Computed properties of AgCoCu (I4mm)

This crystal was modelled from RuCoCu (I4mm; itself made from Co by substitution) by replacing Ru by Ag.

Method
We optimised the atoms and lattice with plane-wave PBEsol in VASP, keeping the symmetry. We then ran r2SCAN (VASP) on the result. For comparison we relaxed it with the machine-learned potential MACE-MPA-0.

Computing times, on virtual CPUs of a shared server
Method | k-points | One run
PBEsol (VASP) | 15×15×15 | 4.7 min on 1 CPU
r2SCAN (VASP) | 15×15×15 | 26 min on 2 CPUs
MACE-MPA-0 | n/a | under 1 s on 1 CPU
One run is the wall time to compute the 3-atom cell from scratch, at fixed geometry with those k-points, plus any analysis of its bands, orbitals and charges, which differs between methods.

The plasma energy is the unscreened one, from the bands' slopes on the Fermi surface, which was sampled on a fine grid of its own, and not on the k-mesh. It is not the plasmon's energy, which is shifted by transitions between bands. Among metals that have been measured, Drude fits to optical data mostly come within 10% of such values for simple and noble metals. They are up to about 40% lower for transition metals and their compounds, and lower still for strongly correlated ones. The mean over directions is a root mean square. Bulk AgCoCu was computed with parallel spins. At its relaxed geometry under PBEsol, the lower of two antiparallel starts ends within 15 meV per magnetic atom, so the true order is left open.

Properties
Formation energy (eV/atom): PBEsol gives 0.290, MACE-MPA-0 gives 0.284
Spin moment per atom (μB): PBEsol gives 0.54, r2SCAN gives 0.60
Volume per atom (Å³): PBEsol gives 12.90, MACE-MPA-0 gives 13.71
Drude plasma energy (mean over directions), in eV: PBEsol gives 6.14

It has no band gap in PBEsol, and the states at the Fermi level are mainly Co d.

Stability
At 0 K, MACE-MPA-0 finds it unstable, with imaginary vibration in a supercell of 48 atoms (down to 65i cm⁻¹). In PBEsol it is unstable against its elements.

Structure
The crystal is tetragonal (I4mm). Its primitive cell in fractional coordinates:
a, b, c = 2.635, 2.635, 5.878 Å; α, β, γ = 102.95°, 77.05°, 90°
Co 0.6563 0.3437 0.6874
Cu 0.0106 0.9894 0.9789
Ag 0.3332 0.6668 0.3337